Relaxed structures from a DFT study of Ca on Ga's site in GaAs (F-43m)

They can include metastable forms and reference structures, such as a clean host or a free molecule. Learned potentials proposed many of the starting structures, and made any amorphous part.

A periodic cell (As27CaGa26, charge -1), relaxed in r2SCAN:
54
Lattice="-8.502 0 8.502 0 8.502 8.502 -8.502 8.502 0" pbc="T T T"
Ga -5.679 2.862 2.826
Ga -2.874 0.012 2.865
As -4.255 4.283 4.247
As -7.096 7.114 4.237
As -9.925 9.945 4.236
Ga -5.635 0.011 5.63
Ga -8.526 2.826 5.7
Ga -2.835 2.858 5.665
Ga -5.679 5.706 5.666
Ga -8.516 8.523 5.657
As -7.083 4.269 7.081
As -9.923 7.099 7.082
As -4.245 7.106 7.088
As -12.763 9.944 7.079
As -7.088 9.932 7.083
As -9.919 12.783 7.083
Ga -5.684 2.846 8.518
Ga -2.891 5.637 8.518
Ga -8.501 5.682 8.502
Ga -11.345 8.523 8.491
Ga -5.662 8.52 8.507
Ga -8.505 11.356 8.497
Ca -8.448 16.689 8.56
As -9.924 4.27 9.919
As -12.768 7.112 9.909
As -7.077 7.096 9.924
As -9.916 9.932 9.917
As -4.248 9.945 9.922
As -12.781 12.727 9.907
As -7.095 12.788 9.911
As -15.539 10.016 9.965
As -10.15 15.388 10.136
Ga -8.485 2.848 11.318
Ga -11.337 5.707 11.326
Ga -8.491 8.52 11.341
Ga -14.174 8.574 11.332
Ga -11.338 11.349 11.342
Ga -14.163 14.172 11.339
Ga -8.536 14.142 11.393
As -15.596 12.731 12.723
As -9.913 7.108 12.759
As -12.742 9.921 12.764
As -7.083 9.944 12.762
As -9.907 12.722 12.795
As -12.751 15.614 12.756
Ga -8.481 5.639 14.111
Ga -11.315 8.565 14.19
Ga -14.164 11.35 14.164
Ga -11.339 14.172 14.168
As -15.372 15.392 15.357
As -9.927 9.963 15.583
As -12.715 12.723 15.598
Ga -11.31 11.33 16.979
Ga -14.119 14.141 16.972

A periodic cell (As27CaGa26, charge +1), relaxed in r2SCAN with forces of up to 0.20 eV/Å left:
54
Lattice="-8.502 0 8.502 0 8.502 8.502 -8.502 8.502 0" pbc="T T T"
Ga -5.734 3.045 2.793
Ga -2.913 0.456 2.897
Ga -8.595 5.662 3.053
As -4.258 4.357 4.247
As -7.106 7.143 4.285
As -9.875 10.08 4.359
Ga -5.472 0.213 5.471
Ga -2.801 3.052 5.726
Ga -11.271 5.602 5.707
Ga -5.706 5.699 5.691
Ga -8.523 8.531 5.706
As -7.09 4.22 7.085
As -9.909 7.082 7.094
As -4.302 7.145 7.094
As -12.666 9.998 7.061
As -7.116 9.993 7.096
As -9.862 12.992 7.169
Ga -14.037 5.721 8.412
Ga -8.508 5.633 8.496
Ga -11.306 8.528 8.484
Ga -5.727 8.534 8.505
Ga -14.296 11.19 8.488
Ga -8.519 11.421 8.509
Ga -3.067 5.667 8.583
Ca -8.606 15.896 8.592
As -15.755 9.724 9.791
As -9.924 4.245 9.917
As -12.729 7.14 9.903
As -7.101 7.078 9.897
As -9.905 9.965 9.901
As -4.372 10.078 9.859
As -12.868 12.591 9.898
As -7.175 12.985 9.86
As -10.566 15.361 10.561
Ga -8.46 2.783 11.237
Ga -5.716 5.602 11.26
Ga -11.317 5.718 11.309
Ga -8.484 8.528 11.296
Ga -14.213 8.57 11.293
Ga -11.359 11.31 11.351
As -12.603 15.442 12.594
As -9.909 7.144 12.718
As -7.063 9.993 12.664
As -15.586 12.684 12.687
As -12.764 9.89 12.76
As -9.906 12.59 12.862
Ga -8.413 5.729 14.022
Ga -14.16 11.338 14.15
Ga -11.301 8.568 14.208
Ga -8.493 11.192 14.286
As -15.17 15.525 15.165
As -12.696 12.683 15.576
As -9.796 9.728 15.746
Ga -11.245 11.285 16.952

A periodic cell (As27CaGa26, net moment 1 μB), relaxed in r2SCAN:
54
Lattice="-8.502 0 8.502 0 8.502 8.502 -8.502 8.502 0" pbc="T T T"
Ga -5.691 2.932 2.817
Ga -2.903 0.196 2.888
Ga -8.518 5.622 2.968
As -4.251 4.32 4.24
As -7.09 7.125 4.256
As -9.899 10.004 4.277
Ga -5.588 0.125 5.578
Ga -2.826 2.933 5.677
Ga -11.322 5.671 5.67
Ga -5.694 5.688 5.678
Ga -8.516 8.53 5.672
As -7.094 4.24 7.085
As -9.916 7.102 7.083
As -4.271 7.124 7.074
As -12.731 9.982 7.079
As -7.09 9.963 7.077
As -9.889 12.859 7.097
Ga -14.076 5.684 8.441
Ga -5.755 2.767 8.52
Ga -2.976 5.628 8.501
Ga -8.505 5.668 8.495
Ga -11.331 8.535 8.483
Ga -5.686 8.529 8.5
Ga -8.509 11.38 8.494
Ca -8.601 16.243 8.636
As -9.921 4.259 9.91
As -12.751 7.132 9.908
As -7.092 7.102 9.907
As -15.678 9.845 9.856
As -9.918 9.957 9.909
As -4.291 10.004 9.888
As -12.835 12.672 9.902
As -7.11 12.856 9.879
As -10.406 15.254 10.395
Ga -8.464 2.819 11.268
Ga -11.321 5.716 11.309
Ga -5.678 5.674 11.31
Ga -8.495 8.534 11.32
Ga -14.199 8.585 11.303
Ga -11.354 11.343 11.346
As -9.919 7.132 12.74
As -7.09 9.98 12.723
As -15.584 12.721 12.695
As -12.737 15.602 12.73
As -12.755 9.909 12.752
As -9.91 12.668 12.834
Ga -8.452 5.688 14.063
Ga -14.156 11.355 14.146
Ga -11.309 8.582 14.195
Ga -8.532 11.26 14.256
As -15.299 15.469 15.286
As -12.702 12.716 15.578
As -9.855 9.826 15.683
Ga -11.273 11.312 16.955

A periodic cell (As27CaGa26, net moment 1 μB), relaxed in r2SCAN with forces of up to 0.27 eV/Å left:
54
Lattice="-8.502 0 8.502 0 8.502 8.502 -8.502 8.502 0" pbc="T T T"
Ga -5.673 2.932 2.79
Ga -2.904 0.155 2.897
Ga -8.539 5.646 2.933
As -4.244 4.316 4.223
As -7.087 7.13 4.233
As -9.897 9.995 4.256
Ga -5.573 0.167 5.569
Ga -5.675 5.708 5.65
Ga -2.808 2.936 5.654
Ga -11.305 5.675 5.663
Ga -8.504 8.537 5.652
As -7.071 4.262 7.061
As -9.898 7.107 7.069
As -4.257 7.124 7.066
As -12.707 10.002 7.074
As -7.079 9.961 7.063
As -9.885 12.858 7.083
Ga -14.02 5.629 8.44
Ga -5.707 2.822 8.508
Ga -8.485 5.673 8.477
Ga -2.937 5.658 8.505
Ga -11.31 8.539 8.463
Ga -5.671 8.532 8.484
Ga -8.495 11.381 8.471
Ca -8.337 16.195 8.578
As -15.616 9.887 9.846
As -9.901 4.261 9.89
As -12.726 7.127 9.882
As -7.075 7.104 9.889
As -9.902 9.961 9.892
As -4.27 9.982 9.886
As -12.798 12.707 9.91
As -7.104 12.857 9.865
As -10.288 15.378 10.262
Ga -8.462 2.813 11.254
Ga -11.313 5.701 11.293
Ga -5.663 5.687 11.304
Ga -8.478 8.53 11.296
Ga -14.167 8.582 11.299
Ga -11.33 11.352 11.331
As -9.899 7.123 12.71
As -12.723 9.917 12.744
As -7.082 9.987 12.695
As -15.561 12.699 12.664
As -12.736 15.601 12.742
As -9.901 12.684 12.818
Ga -8.467 5.647 14.023
Ga -14.139 11.35 14.138
Ga -11.283 8.565 14.186
Ga -8.511 11.271 14.239
As -15.166 15.33 15.146
As -12.642 12.671 15.568
As -9.783 9.776 15.678
Ga -11.222 11.26 16.96

A periodic cell (As27CaGa26, net moment 1 μB), relaxed in r2SCAN with forces of up to 0.21 eV/Å left:
54
Lattice="-8.502 0 8.502 0 8.502 8.502 -8.502 8.502 0" pbc="T T T"
Ga -5.704 2.913 2.811
Ga -2.925 0.134 2.899
Ga -8.554 5.659 2.928
As -4.277 4.297 4.249
As -7.104 7.12 4.26
As -9.93 9.979 4.276
Ga -5.623 0.152 5.601
Ga -2.842 2.914 5.681
Ga -11.339 5.685 5.678
Ga -5.698 5.696 5.684
Ga -8.532 8.528 5.675
As -7.101 4.253 7.091
As -9.929 7.102 7.095
As -4.275 7.124 7.087
As -12.746 9.988 7.102
As -7.107 9.951 7.085
As -9.922 12.838 7.106
Ga -5.723 2.829 8.546
Ga -14.068 5.635 8.478
Ga -8.521 5.664 8.504
Ga -2.944 5.663 8.527
Ga -11.347 8.527 8.492
Ga -5.698 8.525 8.506
Ga -8.525 11.372 8.493
Ca -8.351 16.348 8.579
As -9.928 4.247 9.924
As -12.756 7.117 9.924
As -7.109 7.098 9.911
As -15.617 9.904 9.9
As -9.935 9.954 9.913
As -4.296 9.978 9.9
As -12.813 12.724 9.936
As -7.127 12.838 9.891
As -10.258 15.411 10.229
Ga -11.338 5.686 11.33
Ga -5.692 5.691 11.331
Ga -8.514 8.524 11.319
Ga -14.182 8.577 11.341
Ga -16.986 11.312 11.298
Ga -11.353 11.356 11.352
As -9.933 7.122 12.744
As -7.121 9.982 12.721
As -15.59 12.708 12.702
As -12.741 9.921 12.777
As -9.93 12.709 12.822
As -12.768 15.611 12.762
Ga -8.507 5.645 14.067
Ga -11.307 8.575 14.216
Ga -14.168 11.348 14.168
Ga -8.55 11.299 14.239
As -15.227 15.333 15.199
As -12.685 12.693 15.59
As -9.833 9.836 15.681
Ga -11.272 11.285 16.978

A periodic cell (As27CaGa26, charge -1), relaxed in r2SCAN with forces of up to 0.13 eV/Å left:
54
Lattice="-8.502 0 8.502 0 8.502 8.502 -8.502 8.502 0" pbc="T T T"
Ga -2.86 0.071 2.854
Ga -8.436 5.571 2.894
As -4.221 4.268 4.208
As -7.044 7.094 4.21
As -9.871 9.957 4.218
Ga -2.817 2.845 5.635
Ga -5.658 5.651 5.642
Ga -8.48 8.502 5.627
As -9.893 7.081 7.043
As -4.227 7.091 7.031
As -12.746 9.921 7.047
As -7.047 9.923 7.041
As -9.862 12.769 7.018
As -7.069 4.221 7.058
Ga -2.892 5.581 8.413
Ga -8.474 5.661 8.466
Ga -11.314 8.509 8.454
Ga -5.637 8.499 8.472
Ga -14.214 11.257 8.493
Ga -8.473 11.342 8.463
Ca -8.804 16.407 8.88
As -12.79 12.66 9.836
As -9.895 4.247 9.884
As -12.738 7.098 9.875
As -7.051 7.08 9.888
As -15.625 9.886 9.871
As -9.886 9.918 9.88
As -4.231 9.953 9.871
As -7.033 12.771 9.857
As -10.505 14.974 10.492
Ga -11.3 5.696 11.285
Ga -8.466 8.505 11.309
Ga -14.155 8.571 11.276
Ga -16.927 11.343 11.276
Ga -11.311 11.338 11.304
Ga -5.654 11.344 11.312
Ga -14.105 14.164 11.291
As -9.89 7.097 12.73
As -12.714 9.905 12.719
As -7.062 9.919 12.743
As -15.539 12.747 12.687
As -9.846 12.65 12.797
As -12.761 15.636 12.761
Ga -14.124 11.344 14.117
Ga -16.912 14.175 14.091
Ga -11.301 14.16 14.106
Ga -11.28 8.563 14.159
Ga -8.512 11.237 14.227
Ga -14.17 16.986 14.161
As -12.691 12.739 15.542
As -15.521 15.542 15.505
As -9.866 9.847 15.649
Ga -11.281 11.323 16.922
Ga -14.107 14.175 16.9

A periodic cell (As27CaGa26, charge -1), relaxed in r2SCAN with forces of up to 0.14 eV/Å left:
54
Lattice="-8.502 0 8.502 0 8.502 8.502 -8.502 8.502 0" pbc="T T T"
Ga -2.865 5.69 2.844
Ga -0.103 2.868 2.874
Ga -5.605 8.471 2.933
As -4.301 4.252 4.23
As -7.139 7.064 4.231
As -10.006 9.883 4.226
Ga -2.881 2.834 5.649
Ga -8.556 8.495 5.647
Ga -5.705 11.32 5.649
Ga -5.689 5.69 5.665
Ga -0.015 5.68 5.687
As -12.805 9.883 7.028
As -7.122 4.257 7.052
As -9.971 7.062 7.064
As -4.254 7.093 7.088
As -7.134 9.904 7.072
As -9.964 12.766 7.069
Ga -5.655 2.871 8.43
Ga -8.543 5.654 8.49
Ga -2.847 5.677 8.517
Ga -11.387 8.496 8.481
Ga -5.704 8.488 8.49
Ga -8.557 11.334 8.48
Ga -2.843 11.297 8.458
Ca -16.536 8.649 9.003
As -9.983 4.256 9.911
As -12.802 7.066 9.899
As -7.125 7.066 9.911
As -9.963 9.903 9.905
As -4.292 9.915 9.905
As -12.751 12.757 9.864
As -7.141 12.762 9.894
As -10.025 15.547 9.966
As -15.058 10.479 10.478
Ga -5.724 5.603 11.312
Ga -2.924 8.434 11.318
Ga -8.543 8.489 11.333
Ga -11.388 11.321 11.331
Ga -5.73 11.333 11.308
Ga -8.612 14.14 11.327
As -7.13 9.915 12.748
As -12.816 15.541 12.724
As -9.947 7.094 12.782
As -12.698 9.881 12.842
As -9.953 12.708 12.765
As -15.672 12.757 12.788
Ga -5.715 8.437 14.116
Ga -11.391 14.135 14.15
Ga -8.579 11.299 14.195
Ga -11.259 8.551 14.28
As -15.568 15.547 15.518
As -12.775 12.708 15.588
As -9.836 9.898 15.702
Ga -14.207 14.141 16.931

A periodic cell (As64CaGa63, charge +1), relaxed in r2SCAN:
128
Lattice="-11.336 0 11.336 0 11.336 11.336 -11.336 11.336 0" pbc="T T T"
Ga -5.68 2.862 2.833
Ga -8.506 5.702 2.832
Ga -2.925 0.115 2.924
Ga -11.352 8.456 2.946
As -4.247 4.262 4.249
As -7.08 7.1 4.253
As -9.912 9.934 4.261
As -12.736 12.789 4.271
Ga -5.671 0.045 5.673
Ga -8.501 2.859 5.656
Ga -2.831 2.861 5.681
Ga -11.333 5.623 5.717
Ga -5.665 5.677 5.667
Ga -14.167 8.512 5.692
Ga -8.507 8.503 5.675
Ga -11.339 11.343 5.676
Ga -5.67 11.326 5.672
As -7.082 4.261 7.084
As -9.92 7.074 7.092
As -4.25 7.1 7.082
As -12.748 9.924 7.098
As -7.092 9.916 7.093
As -15.581 12.766 7.09
As -9.919 12.762 7.087
As -12.751 15.607 7.094
Ga -8.415 0.105 8.415
Ga -5.654 2.86 8.503
Ga -14.161 5.664 8.511
Ga -8.51 5.659 8.511
Ga -2.829 5.702 8.507
Ga -16.987 8.516 8.508
Ga -11.331 8.498 8.506
Ga -5.675 8.503 8.507
Ga -8.504 11.346 8.505
Ga -14.165 11.352 8.504
Ga -11.336 14.184 8.504
As -9.921 4.229 9.922
As -12.746 7.081 9.923
As -7.09 7.074 9.921
As -15.573 9.926 9.921
As -9.918 9.922 9.92
As -4.261 9.935 9.911
As -18.398 12.784 9.929
As -12.748 12.763 9.924
As -7.087 12.763 9.92
As -15.576 15.604 9.919
As -9.923 15.601 9.924
As -12.741 18.469 9.93
Ga -16.97 5.646 11.34
Ga -5.714 5.624 11.335
Ga -11.333 5.655 11.335
Ga -19.752 8.484 11.311
Ga -14.163 8.502 11.336
Ga -8.504 8.498 11.332
Ga -16.996 11.342 11.333
Ga -11.333 11.341 11.336
Ga -5.676 11.343 11.339
Ga -14.17 14.18 11.337
Ga -8.503 14.184 11.337
Ga -11.339 17.028 11.339
Ga -2.944 8.459 11.35
Ga -19.871 14.147 11.37
Ca -11.38 22.058 11.394
As -12.749 4.235 12.75
As -9.921 7.082 12.748
As -7.096 9.925 12.75
As -21.273 12.722 12.736
As -4.272 12.79 12.737
As -9.93 18.468 12.743
As -15.581 7.085 12.753
As -18.416 9.938 12.759
As -12.75 9.921 12.751
As -15.584 12.758 12.754
As -9.922 12.763 12.751
As -18.443 15.557 12.763
As -12.751 15.598 12.753
As -7.094 15.608 12.753
As -15.663 18.351 12.771
As -13.152 20.966 13.153
Ga -22.628 14.16 14.137
Ga -14.158 5.668 14.159
Ga -8.509 5.666 14.162
Ga -16.999 8.512 14.164
Ga -11.335 8.502 14.164
Ga -5.69 8.512 14.168
Ga -14.167 11.342 14.169
Ga -19.845 11.398 14.165
Ga -8.502 11.351 14.167
Ga -17.012 14.164 14.178
Ga -11.336 14.18 14.172
Ga -14.18 16.997 14.182
As -12.751 7.084 15.582
As -15.582 9.92 15.584
As -9.919 9.925 15.575
As -18.409 12.74 15.607
As -12.753 12.759 15.586
As -7.088 12.766 15.581
As -21.251 15.572 15.576
As -15.593 15.575 15.595
As -9.917 15.603 15.579
As -18.429 18.411 15.584
As -15.626 21.245 15.627
As -12.77 18.35 15.667
Ga -11.337 5.646 16.971
Ga -14.163 8.512 17
Ga -8.505 8.516 16.987
Ga -11.332 11.341 16.997
Ga -19.833 14.173 17
Ga -14.177 14.165 17.014
Ga -17.004 17.011 17.006
As -12.759 9.938 18.417
As -15.603 12.741 18.411
As -9.929 12.783 18.399
As -18.419 15.585 18.42
As -12.76 15.556 18.446
As -21.24 18.371 18.362
As -15.582 18.412 18.432
As -18.384 21.25 18.387
Ga -11.309 8.483 19.75
Ga -14.162 11.399 19.848
Ga -16.998 14.173 19.834
Ga -19.833 17.007 19.835
Ga -11.37 14.144 19.875
As -20.933 21.06 20.933
As -18.361 18.372 21.243
As -12.731 12.716 21.28
As -15.574 15.571 21.253
Ga -14.135 14.157 22.63

A periodic cell (As64CaGa63, net moment 1 μB), relaxed in r2SCAN:
128
Lattice="-11.336 0 11.336 0 11.336 11.336 -11.336 11.336 0" pbc="T T T"
Ga -5.636 5.64 0.003
Ga -5.679 2.853 2.835
Ga -8.507 5.697 2.832
Ga -2.919 0.084 2.918
Ga -11.338 8.439 2.934
As -4.253 4.262 4.253
As -7.086 7.099 4.251
As -9.915 9.933 4.255
As -12.743 12.779 4.268
Ga -5.673 0.017 5.676
Ga -8.503 2.849 5.661
Ga -2.834 2.853 5.678
Ga -11.334 5.621 5.714
Ga -5.669 5.679 5.668
Ga -14.167 8.499 5.683
Ga -8.511 8.503 5.673
Ga -11.344 11.334 5.673
Ga -5.668 11.325 5.672
Ga -8.499 14.162 5.666
As -7.083 4.26 7.084
As -9.92 7.078 7.093
As -4.251 7.098 7.086
As -12.754 9.92 7.094
As -7.094 9.916 7.093
As -15.587 12.763 7.087
As -9.925 12.755 7.088
As -12.755 15.602 7.094
Ga -8.429 0.053 8.431
Ga -5.659 2.851 8.504
Ga -14.163 5.655 8.51
Ga -8.511 5.659 8.512
Ga -2.831 5.697 8.506
Ga -16.988 8.498 8.504
Ga -11.337 8.495 8.508
Ga -5.674 8.503 8.51
Ga -14.17 11.346 8.504
Ga -8.507 11.341 8.507
Ga -11.337 14.178 8.503
Ga -5.663 14.161 8.502
Ga -8.497 16.995 8.499
As -9.921 4.233 9.922
As -12.749 7.077 9.924
As -7.092 7.078 9.921
As -15.579 9.921 9.918
As -9.921 9.918 9.922
As -4.257 9.933 9.914
As -18.406 12.772 9.92
As -12.751 12.762 9.922
As -7.087 12.755 9.926
As -15.579 15.6 9.917
As -9.925 15.597 9.925
As -12.737 18.457 9.924
Ga -11.337 5.649 11.339
Ga -5.71 5.623 11.335
Ga -2.933 8.44 11.333
Ga -19.764 8.47 11.299
Ga -14.165 8.497 11.335
Ga -8.506 8.495 11.338
Ga -17.004 11.335 11.329
Ga -11.336 11.338 11.337
Ga -5.672 11.334 11.345
Ga -14.172 14.176 11.336
Ga -8.503 14.178 11.337
Ga -11.339 17.022 11.339
Ga -19.858 14.149 11.36
Ca -11.411 22.17 11.438
As -15.586 12.752 12.749
As -4.269 12.78 12.745
As -12.748 15.593 12.749
As -9.924 18.458 12.738
As -12.753 4.235 12.754
As -15.582 7.084 12.755
As -9.921 7.077 12.751
As -18.424 9.93 12.752
As -12.751 9.919 12.752
As -7.093 9.92 12.755
As -21.252 12.76 12.759
As -9.92 12.762 12.752
As -18.439 15.559 12.757
As -7.094 15.603 12.756
As -15.653 18.352 12.76
As -13.143 20.935 13.14
Ga -14.162 5.665 14.163
Ga -8.506 5.658 14.166
Ga -17.004 8.511 14.16
Ga -11.334 8.497 14.166
Ga -5.681 8.5 14.168
Ga -14.167 11.34 14.169
Ga -8.502 11.345 14.171
Ga -19.841 11.392 14.163
Ga -22.635 14.162 14.152
Ga -17.008 14.158 14.175
Ga -11.335 14.176 14.173
Ga -14.174 16.991 14.176
As -12.753 7.084 15.583
As -15.583 9.917 15.584
As -9.917 9.92 15.58
As -18.407 12.74 15.605
As -12.747 12.752 15.588
As -7.085 12.763 15.589
As -21.253 15.572 15.581
As -15.587 15.572 15.591
As -9.916 15.6 15.581
As -18.422 18.408 15.583
As -15.623 21.251 15.626
As -12.759 18.351 15.657
Ga -11.336 5.642 16.974
Ga -14.161 8.51 17.005
Ga -8.502 8.498 16.989
Ga -11.328 11.334 17.005
Ga -14.172 14.157 17.012
Ga -17.002 16.996 17.005
As -12.752 9.929 18.424
As -15.599 12.739 18.413
As -9.919 12.77 18.408
As -18.418 15.575 18.421
As -12.753 15.555 18.444
As -21.244 18.367 18.368
As -15.58 18.407 18.426
As -18.391 21.245 18.393
Ga -11.299 8.47 19.762
Ga -14.158 11.39 19.847
Ga -11.36 14.142 19.865
As -20.999 21.081 20.997
As -18.367 18.366 21.247
As -12.75 12.746 21.264
As -15.578 15.57 21.256
Ga -14.148 14.156 22.637

A periodic cell (As64CaGa63, charge -1), relaxed in r2SCAN:
128
Lattice="-11.336 0 11.336 0 11.336 11.336 -11.336 11.336 0" pbc="T T T"
Ga -5.656 5.654 0.002
Ga -8.506 5.673 2.831
As -9.922 9.921 4.241
As -12.754 12.754 4.244
As -4.249 4.251 4.25
As -7.085 7.088 4.251
Ga -11.335 5.653 5.682
Ga -5.668 5.668 5.668
Ga -8.509 8.508 5.664
Ga -11.339 11.335 5.661
Ga -5.664 11.331 5.673
Ga -14.167 14.165 5.667
Ga -8.498 14.168 5.668
Ga -11.334 16.995 5.663
As -7.086 4.251 7.087
As -9.917 7.082 7.084
As -4.251 7.088 7.085
As -12.754 9.916 7.084
As -7.083 9.914 7.085
As -15.59 12.753 7.083
As -9.92 12.752 7.084
As -12.756 15.587 7.084
Ga -8.506 5.667 8.508
Ga -11.336 8.498 8.501
Ga -5.664 8.506 8.511
Ga -14.174 11.334 8.499
Ga -8.498 11.336 8.501
Ga -17.005 14.165 8.506
Ga -11.336 14.173 8.501
Ga -5.663 14.166 8.503
Ga -14.167 17.007 8.506
As -9.916 4.242 9.92
As -12.751 7.081 9.921
As -7.083 7.081 9.92
As -15.589 9.916 9.918
As -9.917 9.917 9.919
As -4.241 9.918 9.922
As -18.428 12.754 9.918
As -12.753 12.751 9.918
As -7.082 12.75 9.923
As -15.588 15.587 9.917
As -9.917 15.589 9.919
As -12.753 18.428 9.919
Ga -11.334 5.657 11.339
Ga -14.172 8.499 11.336
Ga -8.499 8.498 11.339
Ga -17.011 11.335 11.334
Ga -11.335 11.335 11.338
Ga -5.658 11.333 11.342
Ga -14.171 14.172 11.336
Ga -8.499 14.172 11.338
Ga -17.01 16.994 11.338
Ga -11.336 17.011 11.337
Ga -19.811 14.197 11.365
Ga -14.217 19.791 11.366
Ca -11.315 22.566 11.358
As -12.752 4.242 12.756
As -15.588 7.082 12.756
As -9.917 7.081 12.755
As -18.431 9.92 12.751
As -12.753 9.917 12.755
As -7.081 9.915 12.757
As -15.587 12.752 12.752
As -9.916 12.751 12.757
As -4.242 12.753 12.757
As -18.397 15.604 12.755
As -12.754 15.588 12.756
As -7.082 15.587 12.758
As -15.621 18.379 12.758
As -9.919 18.43 12.753
As -21.126 12.886 12.882
As -12.942 21.074 12.94
Ga -14.164 5.666 14.166
Ga -17.008 8.508 14.164
Ga -11.334 8.498 14.174
Ga -14.171 11.336 14.174
Ga -8.496 11.334 14.176
Ga -19.809 11.371 14.2
Ga -22.644 14.197 14.198
Ga -17.004 14.167 14.175
Ga -11.335 14.172 14.174
Ga -5.665 14.165 14.169
Ga -19.836 16.996 14.173
Ga -14.174 16.999 14.179
Ga -17.002 19.83 14.176
Ga -11.368 19.791 14.219
Ga -14.216 22.648 14.218
As -12.752 7.081 15.589
As -15.587 9.914 15.589
As -9.915 9.915 15.591
As -18.391 12.749 15.618
As -12.749 12.75 15.591
As -7.08 12.752 15.592
As -21.254 15.604 15.612
As -15.586 15.578 15.592
As -9.915 15.587 15.59
As -18.421 18.414 15.587
As -12.753 18.377 15.629
As -15.618 21.249 15.622
Ga -14.162 8.506 17.008
Ga -11.331 11.333 17.015
Ga -14.169 14.166 17.01
Ga -8.504 14.165 17.007
Ga -17.002 17 17.006
Ga -19.833 19.83 17.006
Ga -14.173 19.829 17.006
Ga -17.003 22.666 17.006
As -12.75 9.918 18.431
As -15.607 12.748 18.401
As -9.915 12.754 18.43
As -18.416 15.578 18.422
As -12.75 15.597 18.408
As -21.251 18.38 18.388
As -15.582 18.413 18.427
As -18.387 21.248 18.391
Ga -14.19 11.367 19.819
Ga -11.362 14.187 19.823
Ga -19.83 16.998 19.834
Ga -14.168 16.994 19.842
Ga -22.642 19.791 19.792
Ga -17.002 19.829 19.836
Ga -19.791 22.648 19.793
As -21.069 21.074 21.067
As -12.858 12.859 21.151
As -15.602 15.597 21.259
As -18.38 18.378 21.255
Ga -14.186 14.187 22.646
Ga -19.79 19.792 22.64

A periodic cell (As64CaGa63, charge +1), relaxed in r2SCAN:
128
Lattice="-11.336 0 11.336 0 11.336 11.336 -11.336 11.336 0" pbc="T T T"
Ga -5.676 5.67 0.009
Ca -0.139 0.05 0.134
Ga -5.663 2.825 2.837
Ga -2.832 5.661 2.833
Ga -5.669 8.499 2.83
Ga -11.313 8.436 2.878
As -9.91 9.916 4.25
As -12.751 12.75 4.247
As -4.251 4.248 4.253
As -7.083 7.081 4.251
Ga -5.686 0 5.687
Ga -8.499 2.823 5.674
Ga -11.316 5.661 5.672
Ga -5.667 5.663 5.669
Ga -0.007 5.669 5.677
Ga -14.164 8.496 5.671
Ga -8.496 8.497 5.667
Ga -2.828 8.499 5.671
Ga -11.335 11.328 5.66
Ga -5.665 11.322 5.666
Ga -14.171 14.161 5.665
Ga -8.501 14.16 5.668
As -7.086 4.248 7.087
As -9.914 7.086 7.087
As -4.249 7.081 7.085
As -12.751 9.917 7.087
As -7.083 9.914 7.085
As -15.589 12.75 7.087
As -9.919 12.744 7.085
As -12.757 15.577 7.086
Ga -11.324 2.869 8.456
Ga -14.165 5.666 8.502
Ga -8.499 5.668 8.501
Ga -11.335 8.497 8.502
Ga -5.664 8.497 8.499
Ga -14.174 11.33 8.501
Ga -8.499 11.327 8.501
Ga -17.008 14.159 8.501
Ga -11.335 14.162 8.499
Ga -5.667 14.16 8.502
Ga -14.169 16.994 8.499
Ga -8.498 16.993 8.499
As -9.916 4.255 9.918
As -12.753 7.083 9.922
As -7.085 7.086 9.916
As -15.59 9.914 9.921
As -9.92 9.915 9.921
As -4.247 9.917 9.913
As -18.424 12.743 9.915
As -12.753 12.746 9.919
As -7.083 12.744 9.921
As -15.589 15.578 9.915
As -9.917 15.577 9.919
As -12.744 18.411 9.907
Ga -11.336 5.661 11.338
Ga -5.671 5.66 11.318
Ga -14.173 8.496 11.338
Ga -8.5 8.497 11.336
Ga -17.011 11.329 11.336
Ga -11.336 11.329 11.338
Ga -5.658 11.328 11.338
Ga -19.79 14.204 11.327
Ga -14.171 14.163 11.332
Ga -8.498 14.162 11.337
Ga -11.332 16.998 11.334
Ga -14.212 19.771 11.316
As -18.427 9.907 12.748
As -12.746 15.575 12.748
As -9.904 18.411 12.746
As -12.752 4.244 12.754
As -15.588 7.081 12.758
As -9.921 7.083 12.754
As -12.754 9.913 12.756
As -7.085 9.917 12.753
As -15.585 12.743 12.75
As -9.917 12.746 12.755
As -4.245 12.75 12.752
As -18.393 15.611 12.759
As -7.084 15.577 12.758
As -15.62 18.38 12.76
As -21.068 12.931 12.917
As -12.988 20.994 12.99
Ga -8.501 5.666 14.167
Ga -11.336 8.496 14.175
Ga -5.67 8.496 14.166
Ga -19.791 11.341 14.195
Ga -14.17 11.328 14.172
Ga -8.5 11.33 14.176
Ga -22.645 14.209 14.207
Ga -16.996 14.161 14.162
Ga -11.33 14.163 14.173
Ga -14.159 16.991 14.16
Ga -8.496 16.994 14.171
Ga -14.223 22.652 14.225
As -12.756 7.081 15.589
As -15.587 9.911 15.589
As -9.92 9.914 15.592
As -12.749 12.744 15.587
As -7.085 12.75 15.59
As -18.391 12.755 15.613
As -21.249 15.62 15.626
As -15.582 15.58 15.584
As -9.914 15.578 15.591
As -18.42 18.415 15.59
As -12.758 18.381 15.621
As -15.635 21.241 15.636
Ga -11.335 11.329 17.012
Ga -14.16 14.161 16.998
Ga -16.998 16.993 16.999
Ga -19.836 19.829 17.004
As -12.746 9.907 18.429
As -9.913 12.743 18.426
As -15.612 12.755 18.392
As -18.42 15.58 18.421
As -12.757 15.611 18.395
As -21.251 18.396 18.406
As -15.588 18.415 18.422
As -18.415 21.244 18.416
Ga -14.194 11.341 19.792
Ga -22.625 19.817 19.821
Ga -17.002 19.829 19.838
Ga -19.829 22.631 19.831
As -12.919 12.935 21.067
As -15.625 15.621 21.25
As -21.189 21.179 21.191
As -18.405 18.396 21.252
Ga -14.207 14.211 22.647
Ga -19.82 19.817 22.627
